Relaxed structures: As2Te3

In As2Te3, a fraction x of the As atoms was replaced by P. Every composition used one cell of 10 atoms with 4 of these sites, and the atoms and the lattice relaxed.

As2Te3 (C2/m), relaxed in rVV10 (our DFT code):
{"group": "C2/m", "cell": {"a": 7.21, "b": 4.166, "c": 10.133, "beta": 103.63}, "sites": [["As", "4i", 0.1034, 0.5, 0.8082], ["Te", "2a", 0, 0, 0], ["Te", "4i", 0.2159, 0, 0.6449]]}

As2Te3 (C2/m), relaxed in vdW-DF3-opt1 (Quantum ESPRESSO):
{"group": "C2/m", "cell": {"a": 7.074, "b": 4.086, "c": 9.855, "beta": 103.76}, "sites": [["As", "4i", 0.1034, 0.5, 0.8083], ["Te", "2a", 0, 0, 0], ["Te", "4i", 0.2142, 0, 0.6405]]}

As2Te3 (C2/m), relaxed in r2SCAN+D3(BJ) (our DFT code):
{"group": "C2/m", "cell": {"a": 7.005, "b": 4.044, "c": 10.196, "beta": 103.19}, "sites": [["As", "4i", 0.1052, 0.5, 0.8148], ["Te", "2a", 0, 0, 0], ["Te", "4i", 0.219, 0, 0.6548]]}

As3PTe6 (Cm), relaxed in vdW-DF3-opt1 (Quantum ESPRESSO):
{"group": "Cm", "cell": {"a": 19.268, "b": 4.051, "c": 7.016, "beta": 97.15}, "sites": [["As", "2a", 0.0908, 0.5, 0.2001], ["As", "2a", 0.3994, 0, 0.8013], ["As", "2a", 0.4105, 0.5, 0.3016], ["P", "2a", 0.1012, 0, 0.6966], ["Te", "2a", 0.0001, 0, 0.9951], ["Te", "2a", 0.0036, 0.5, 0.507], ["Te", "2a", 0.1771, 0, 0.4012], ["Te", "2a", 0.1778, 0.5, 0.8856], ["Te", "2a", 0.3191, 0.5, 0.601], ["Te", "2a", 0.3203, 0, 0.1104]]}

As3PTe6 (Cm), relaxed in r2SCAN+D3(BJ) (our DFT code):
{"group": "Cm", "cell": {"a": 20.098, "b": 4.005, "c": 6.987, "beta": 97.19}, "sites": [["As", "2a", 0.0823, 0, 0.6997], ["As", "2a", 0.1046, 0.5, 0.1955], ["As", "2a", 0.4179, 0, 0.7947], ["P", "2a", 0.3933, 0.5, 0.3053], ["Te", "2a", 0.0016, 0, 0.0031], ["Te", "2a", 0.1722, 0.5, 0.887], ["Te", "2a", 0.1756, 0, 0.4013], ["Te", "2a", 0.3264, 0, 0.1154], ["Te", "2a", 0.33, 0.5, 0.6028], ["Te", "2a", 0.496, 0, 0.4952]]}

AsPTe3 (C2/m), relaxed in rVV10 (our DFT code):
{"group": "C2/m", "cell": {"a": 19.745, "b": 4.094, "c": 7.094, "beta": 97.04}, "sites": [["As", "4i", 0.0942, 0.5, 0.2001], ["P", "4i", 0.095, 0, 0.6968], ["Te", "2a", 0, 0, 0], ["Te", "2d", 0, 0.5, 0.5], ["Te", "4i", 0.175, 0.5, 0.8813], ["Te", "4i", 0.1752, 0, 0.4059]]}

AsPTe3 (C2/m), relaxed in vdW-DF3-opt1 (Quantum ESPRESSO):
{"group": "C2/m", "cell": {"a": 19.237, "b": 4.013, "c": 6.957, "beta": 96.97}, "sites": [["As", "4i", 0.0946, 0.5, 0.1998], ["P", "4i", 0.0935, 0, 0.6968], ["Te", "2a", 0, 0, 0], ["Te", "2d", 0, 0.5, 0.5], ["Te", "4i", 0.1764, 0.5, 0.881], ["Te", "4i", 0.1772, 0, 0.4059]]}

AsP3Te6 (Cm), relaxed in vdW-DF3-opt1 (Quantum ESPRESSO):
{"group": "Cm", "cell": {"a": 19.203, "b": 3.977, "c": 6.893, "beta": 97.15}, "sites": [["As", "2a", 0.0873, 0.5, 0.1984], ["P", "2a", 0.1009, 0, 0.6946], ["P", "2a", 0.3979, 0, 0.8016], ["P", "2a", 0.4136, 0.5, 0.2985], ["Te", "2a", 0.1776, 0, 0.4001], ["Te", "2a", 0.1786, 0.5, 0.8892], ["Te", "2a", 0.3233, 0.5, 0.604], ["Te", "2a", 0.3262, 0, 0.1129], ["Te", "2a", 0.495, 0.5, 0.9944], ["Te", "2a", 0.4997, 0, 0.5062]]}

AsP3Te6 (Cm), relaxed in r2SCAN+D3(BJ) (our DFT code):
{"group": "Cm", "cell": {"a": 20.081, "b": 3.932, "c": 6.889, "beta": 97.4}, "sites": [["As", "2a", 0.4205, 0, 0.7964], ["P", "2a", 0.0782, 0, 0.707], ["P", "2a", 0.1086, 0.5, 0.1964], ["P", "2a", 0.3923, 0.5, 0.306], ["Te", "2a", 0.0063, 0, 0.0027], ["Te", "2a", 0.1666, 0.5, 0.8868], ["Te", "2a", 0.1735, 0, 0.3958], ["Te", "2a", 0.3258, 0, 0.1083], ["Te", "2a", 0.3291, 0.5, 0.6032], ["Te", "2a", 0.4993, 0, 0.4975]]}

P2Te3 (C2/m), relaxed in rVV10 (our DFT code):
{"group": "C2/m", "cell": {"a": 6.955, "b": 4.017, "c": 9.993, "beta": 103.3}, "sites": [["P", "4i", 0.1057, 0.5, 0.8143], ["Te", "2a", 0, 0, 0], ["Te", "4i", 0.2193, 0, 0.6538]]}

P2Te3 (C2/m), relaxed in vdW-DF3-opt1 (Quantum ESPRESSO):
{"group": "C2/m", "cell": {"a": 6.824, "b": 3.937, "c": 9.745, "beta": 103.46}, "sites": [["P", "4i", 0.1057, 0.5, 0.8153], ["Te", "2a", 0, 0, 0], ["Te", "4i", 0.2175, 0, 0.6503]]}

P2Te3 (C2/m), relaxed in r2SCAN+D3(BJ) (our DFT code):
{"group": "C2/m", "cell": {"a": 6.763, "b": 3.902, "c": 10.049, "beta": 102.94}, "sites": [["P", "4i", 0.1071, 0.5, 0.8212], ["Te", "2a", 0, 0, 0], ["Te", "4i", 0.2218, 0, 0.6637]]}
